Trigonal SrY4Se5 from first principles

The starting structure is a calculated one, made by putting other elements into a structure from the Materials Project or the Crystallography Open Database and relaxing it with the learned potential PET-OMat.

How was it computed?
VASP relaxed the cell in r2SCAN, with PBE PAW potentials (Se, Sr_sv, Y_sv), a 450 eV cutoff, Gaussian smearing of 0.1 eV. A copy was also relaxed with PBEsol (VASP) and the machine-learned potential PET-OMAD-S.

Computing times, on virtual CPUs of a shared Intel Xeon server
Method | k-points | One run
r2SCAN (VASP) | 8×8×8 | 4.3 min on 8 CPUs
PBEsol (VASP) | 8×8×8 | 4.7 min on 2 CPUs
MVS (VASP) | 8×8×8 | 6.5 min on 4 CPUs
PET-OMAD-S | n/a | under 1 s on 1 CPU
One run is the wall time to compute the 10-atom cell from scratch, at fixed geometry with those k-points, plus any analysis of its bands, orbitals and charges, which differs between methods.

The density of states is a broadened average over interpolated bands, and can be 20% or more from the value at the Fermi level itself. The k-mesh alone can make changes of about 3% in the density of states, so its trend here is hardly resolved.

Where are the atoms?
The crystal is trigonal (R-3m). Its primitive cell in fractional coordinates:
a, b, c = 4.141, 4.141, 17.024 Å; α, β, γ = 96.99°, 96.99°, 60°
Se 0.5 0.5 0.5
Se 0.1024 0.1024 0.3071
Se 0.8976 0.8976 0.6929
Se 0.2955 0.2955 0.8865
Se 0.7045 0.7045 0.1135
Sr 0 0 0
Y 0.1999 0.1999 0.5996
Y 0.8001 0.8001 0.4004
Y 0.4047 0.4047 0.2141
Y 0.5953 0.5953 0.7859

What is known of its stability?
At 0 K, PET-OMAD-S finds no imaginary vibration in a supercell of 40 atoms.

What does the calculation predict?
Property | r2SCAN | PBEsol | PET-OMAD-S
Formation energy (eV/atom) | −2.087 | −1.894 | −1.898
Volume per atom (Å³) | 25.03 | 24.14 | 24.06
Bulk modulus (GPa) | n/a | n/a | 73
Density of states at E_F (states/eV per atom) | 0.38 | 0.39 | n/a

It has no band gap in r2SCAN, and the states at the Fermi level are mainly Y d.